Relaxed structures: PbZrO3

In PbZrO3, every Pb atom was replaced by Ge or Sn. Each began in the structure of PbZrO3, and the atoms and the lattice relaxed within its symmetry.

GeZrO3 (Pm-3m), unstable to distortion according to a learned potential, relaxed in PBEsol (ABINIT):
{"group": "Pm-3m", "cell": {"a": 4.087}, "sites": [["Ge", "1a", 0, 0, 0], ["O", "3c", 0, 0.5, 0.5], ["Zr", "1b", 0.5, 0.5, 0.5]]}

SnZrO3 (Pm-3m), unstable to distortion according to a learned potential, relaxed in PBEsol (ABINIT):
{"group": "Pm-3m", "cell": {"a": 4.128}, "sites": [["O", "3c", 0, 0.5, 0.5], ["Sn", "1a", 0, 0, 0], ["Zr", "1b", 0.5, 0.5, 0.5]]}

SnZrO3 (Pm-3m), held on the lattice of PbZrO3, relaxed in PBEsol (ABINIT):
{"group": "Pm-3m", "cell": {"a": 4.14}, "sites": [["O", "3c", 0, 0.5, 0.5], ["Sn", "1a", 0, 0, 0], ["Zr", "1b", 0.5, 0.5, 0.5]]}
